Magnetic moments of V7MnO12F4 (Amm2)

The starting structure is that of V2O3F (Amm2), with the V on one of its sites replaced by Mn.

VASP relaxed the atoms and the lattice in PBE+U, with PBE PAW potentials (O, F, V_pv, Mn_pv), a 520 eV cutoff, Gaussian smearing of 0.05 eV, U = 3.25 eV on V d, U = 3.9 eV on Mn d and 2×5×5 k-points along the computed cell's own vectors. r2SCAN was run once at that geometry, with no U, from the same starting spins. The spins are collinear and spin–orbit coupling is left out, so no moment has an orbital part. An atom's moment is the part within a sphere round it, so the atoms' moments needn't add up to the cell's. In a test, such moments on V to Ni lay typically 0.2 to 0.4 μB from measured ordered moments. In a test, a search of spin orders like the one below ended with antiparallel spins for three in four known antiferromagnets, and with parallel ones for seven in eight ferromagnets.

Computing times, on virtual CPUs of a shared Intel Xeon server
Method | k-points | Work | Runs | Total CPU time
PBE+U (VASP) | 2×5×5 | 1 cell of 24 atoms, relaxed | 6 | 10 h
r2SCAN (VASP) | 2×5×5 | 1 cell of 24 atoms, fixed geometry | 1 | 2.9 h
A total includes any relaxation, mostly from another method's geometry, and further runs for band edges, spin states, other properties or references, whose cells and meshes can differ.

The PBE+U formation energy is against the pure elements, each relaxed by the same method but with no U on V or Mn. It includes the fitted corrections of Wang et al. (2021) that the Materials Project uses: −0.687 eV for each O, −0.462 eV for each F, −1.700 eV for each V and −1.668 eV for each Mn. In a test on known compounds, such values lay typically 0.05 eV per atom from measured enthalpies, and over 0.18 in one case of ten. It doesn't show whether the crystal is stable against other compounds.

Net spin moment of the 24-atom cell: PBE+U gives 14.00 μB, r2SCAN gives 14.00 μB
Formation energy: PBE+U gives −2.616 eV/atom
Volume: PBE+U gives 11.31 Å³ per atom

In PBE+U the state given has parallel spins, and a gap at the computed k-points. Its spins started with sizes of 3 μB on V and 5 μB on Mn. The crystal was first relaxed from a start with parallel spins, and two other patterns of signs were then tried at that geometry. The first state is the one given. The nearest other had antiparallel spins that don't cancel, with a net moment of 4.00 μB for this cell, and lay 24 meV per atom of Mn or V above it. An order that wasn't tried may lie lower. The relaxation kept the symmetry of the atoms and their starting spins. Any distortions of under 0.02 Å were then averaged out.

The crystal is orthorhombic, Amm2 (No. 38), with a = 12.193 Å, b = 6.347 Å, c = 7.015 Å. These and the sites are of the conventional cell, and the computed one has 24 atoms.

Element | Site | Position | Spin moment in PBE+U (μB) | Spin moment in r2SCAN (μB)
O | 4c | 0.2511, 0, 0.8012 | −0.08 | −0.09
O | 2a | 0, 0, 0.8188 | −0.03 | −0.02
O | 8f | 0.3773, 0.1910, 0.4972 | −0.06 | −0.08
O | 8f | 0.1385, 0.2911, 0.0021 | −0.08 | −0.09
O | 2b | 1/2, 0, 0.1913 | −0.09 | −0.09
F | 2b | 1/2, 0, 0.8062 | 0.00 | 0.01
F | 4c | 0.2530, 0, 0.1925 | 0.00 | 0.01
F | 2a | 0, 0, 0.1827 | 0.01 | 0.02
V | 4c | 0.3749, 0, 0.9990 | 1.87 | 1.76
V | 4c | 0.1234, 0, 0.9836 | 1.27 | 1.35
V | 2b | 1/2, 0, 0.4434 | 1.18 | 1.26
V | 4c | 0.2551, 0, 0.5472 | 1.14 | 1.20
Mn | 2a | 0, 0, 0.5132 | 4.54 | 4.36